Orthorhombic SrGa2S2Se2 from first principles

The starting structure is a calculated one, made by putting other elements into a structure from the Materials Project or the Crystallography Open Database and relaxing it with the learned potential PET-OMat.

r2SCAN: meta-GGA DFT, gave the structure
HSE06: hybrid DFT, at the r2SCAN geometry

Computing times, on virtual CPUs of a shared AMD EPYC server
Method | k-points | One run
r2SCAN | 5×5×3 | 83 s on 1 CPU
HSE06 | 3×3×2 | 42 s on 2 CPUs
HSE12 | 3×3×2 | 45 s on 2 CPUs
One run is the wall time to compute the 14-atom cell from scratch, at fixed geometry with those k-points, plus any analysis of its bands, orbitals and charges, which differs between methods.

The formation energy's elemental references include the S8 molecule. For the thermal conductivity, force constants were fitted to randomly displaced supercells, with k-meshes of their own, for the phonons' Boltzmann equation with three-phonon, four-phonon and isotope scattering. The crystal is perfect, ordered and at its 0 K volume, and conduction and scattering by electrons are left out. With r2SCAN or PBEsol, half of about 90 measured crystals came within a fifth and nine in ten within a factor of 2, not counting the softest and most anharmonic, for which no value is given. Heat that tunnels between modes is added, by Wigner's formula. A random alloy can conduct several times less than an ordered one, and tens of times less if its masses differ widely. A learned potential lacks long-range dipole forces, and is typically 10 to 25% from DFT.

The crystal is orthorhombic (Cccm). Its primitive cell in extended XYZ format, in Å:
14
Lattice="3.0846 -5.371 0 3.0846 5.371 0 0 0 10.8122" pbc="T T T"
S 1.409 0.957 0
S 4.76 -0.957 0
S 1.409 -0.957 5.406
S 4.76 0.957 5.406
Ga 3.123 -2.538 0
Ga 3.046 2.538 0
Ga 3.123 2.538 5.406
Ga 3.046 -2.538 5.406
Se 1.542 2.686 3.582
Se 1.542 2.686 7.231
Se 1.542 -2.686 1.824
Se 1.542 -2.686 8.988
Sr 0 0 2.703
Sr 0 0 8.109

At 0 K, r2SCAN finds no imaginary vibration at the zone centre.

Method | Band gap (eV) | Formation energy (eV/atom) | Volume per atom (Å³) | Mean lattice thermal conductivity at 300 K (W/(m K))
r2SCAN | 2.62 | −1.308 | 25.59 | 2.66
HSE06 | 3.25 | n/a | n/a | n/a

In r2SCAN the gap is indirect; the valence edge is mainly Se p and S p.